Relaxed structures: ZnGa2S4

One point defect at a time was put into ZnGa2S4: S vacancy; Ga vacancy (site 2 of 2); S interstitial. The perfect cell has 35 atoms. Its lattice was held, and the atoms relaxed.

A neutral S vacancy in ZnGa2S4 (I-4), 35-atom cell, relaxed in r2SCAN:
34
Lattice="7.9684 -2.6561 5.1967 -7.9684 2.6561 5.1967 -2.6561 -7.9684 -5.1967" pbc="T T T"
Ga -2.656 -7.581 -4.879
Ga -2.63 -5.652 -2.999
Zn 0.354 -8.268 -2.375
S -1.426 -4.213 -1.491
S -3.929 -6.669 -1.325
S 1.392 -6.624 -1.254
Ga -5.24 -5.296 -0.074
Ga -0.09 -5.338 -0.045
S 3.969 -6.684 1.209
S 1.269 -3.964 1.198
S -3.955 -3.909 1.21
S -1.327 -1.314 1.225
S 1.267 -9.236 1.303
S -1.368 -6.699 1.261
Ga -0.03 -2.648 2.543
Zn -2.68 -5.299 2.602
Zn 2.646 -5.317 2.57
Ga -5.291 -2.65 2.569
Zn -2.698 -0.03 2.618
Ga -0.059 -7.947 2.673
S -1.279 -3.972 3.947
S 4.004 -3.961 3.932
S 1.285 -1.314 3.911
S -4.087 -6.561 3.962
S 1.28 -6.611 3.977
S -4.059 -1.334 3.969
S -6.701 1.542 4.127
Ga -2.66 -2.654 5.21
Ga 2.637 -2.656 5.227
S -3.906 1.234 6.376
S 1.305 -3.973 6.515
S -1.289 -1.3 6.461
Ga -2.584 -0.021 7.814
Zn -0.012 -2.596 7.954

A neutral S vacancy in ZnGa2S4 (I-4), 35-atom cell, relaxed in PBEsol:
34
Lattice="7.8885 -2.6295 5.167 -7.8885 2.6295 5.167 -2.6295 -7.8885 -5.167" pbc="T T T"
Ga -2.623 -7.515 -4.853
Ga -2.59 -5.604 -2.981
Zn 0.335 -8.176 -2.372
S -1.435 -4.147 -1.473
S -3.864 -6.632 -1.298
S 1.405 -6.583 -1.221
Ga -5.185 -5.242 -0.074
Ga -0.086 -5.282 -0.043
S -1.386 -6.653 1.237
S 3.903 -6.641 1.186
S 1.291 -3.904 1.176
S -3.881 -3.848 1.186
S -1.345 -1.325 1.193
S 1.288 -9.123 1.277
Ga -0.03 -2.623 2.53
Zn 2.622 -5.265 2.556
Zn -2.653 -5.244 2.59
Ga -5.236 -2.62 2.554
Zn -2.668 -0.032 2.6
Ga -0.057 -7.867 2.656
S -1.246 -3.963 3.944
S 3.985 -3.952 3.927
S 1.246 -1.268 3.907
S -4.065 -6.464 3.96
S 1.249 -6.513 3.971
S -4.038 -1.287 3.966
S -6.618 1.492 4.12
Ga -2.633 -2.626 5.181
Ga 2.612 -2.627 5.194
S -3.902 1.207 6.318
S -1.246 -1.262 6.404
S 1.261 -3.947 6.462
Ga -2.561 -0.014 7.769
Zn -0.012 -2.566 7.903

A neutral Ga vacancy (site 2 of 2) in ZnGa2S4 (I-4), 35-atom cell, spin-polarized, relaxed in r2SCAN:
{"group": "I-4", "cell": {"a": 11.879, "c": 10.393}, "sites": [["Ga", "2a", 0, 0, 0], ["Ga", "8g", 0.0951, 0.7007, 0.5018], ["Ga", "8g", 0.1001, 0.2006, 0.2484], ["S", "8g", 0.046, 0.8524, 0.3779], ["S", "8g", 0.0493, 0.3476, 0.1189], ["S", "8g", 0.0531, 0.8475, 0.8804], ["S", "8g", 0.0538, 0.3558, 0.6221], ["S", "8g", 0.2458, 0.2502, 0.3814], ["Zn", "2c", 0, 0.5, 0.25], ["Zn", "8g", 0.099, 0.2023, 0.7479]]}

A neutral Ga vacancy (site 2 of 2) in ZnGa2S4 (I-4), 35-atom cell, spin-polarized, relaxed in PBEsol:
{"group": "I-4", "cell": {"a": 11.759, "c": 10.334}, "sites": [["Ga", "2a", 0, 0, 0], ["Ga", "8g", 0.0942, 0.6997, 0.5029], ["Ga", "8g", 0.1, 0.2007, 0.2487], ["S", "8g", 0.0458, 0.3472, 0.1169], ["S", "8g", 0.046, 0.8552, 0.3801], ["S", "8g", 0.0533, 0.8444, 0.8815], ["S", "8g", 0.0554, 0.3586, 0.6233], ["S", "8g", 0.2454, 0.2536, 0.3836], ["Zn", "2c", 0, 0.5, 0.25], ["Zn", "8g", 0.0995, 0.2035, 0.7471]]}

A neutral S interstitial in ZnGa2S4 (I-4), 35-atom cell, relaxed in r2SCAN:
36
Lattice="7.9684 -2.6561 5.1967 -7.9684 2.6561 5.1967 -2.6561 -7.9684 -5.1967" pbc="T T T"
Ga -2.612 -7.936 -5.064
Ga -2.744 -5.239 -2.482
Zn 0 -8.003 -2.397
S -1.466 -3.896 -1.155
S 1.348 -6.621 -1.067
S -4.096 -6.509 -1.149
Ga -0.102 -5.259 0.036
Ga -5.291 -5.271 0.384
S 4.138 -6.659 1.118
S -1.557 -6.631 1.138
S 1.259 -3.745 1.073
S -1.37 -1.311 1.321
S -9.348 -3.952 1.503
S -3.885 -3.908 1.537
S -6.66 -1.389 1.525
Zn 2.76 -5.084 2.163
Ga -0.25 -8.081 2.266
Ga -0.022 -2.629 2.59
Zn -2.731 0.097 2.653
Zn -2.607 -5.348 2.797
Ga -5.264 -2.64 2.831
S 1.573 -6.936 2.915
S 3.952 -4.191 3.929
S -1.107 -4.031 4.011
S 1.241 -1.422 4.04
S -6.515 1.434 4.009
S -4.026 -6.671 4.093
S -3.924 -1.295 4.1
S 1.17 -6.43 4.84
Ga 2.551 -2.905 5.184
Ga -2.434 -2.628 5.217
S 3.857 -1.464 6.308
S -1.236 -1.234 6.566
S -3.963 1.224 6.697
Zn 0.01 -2.604 7.984
Ga -2.638 -0.09 7.977
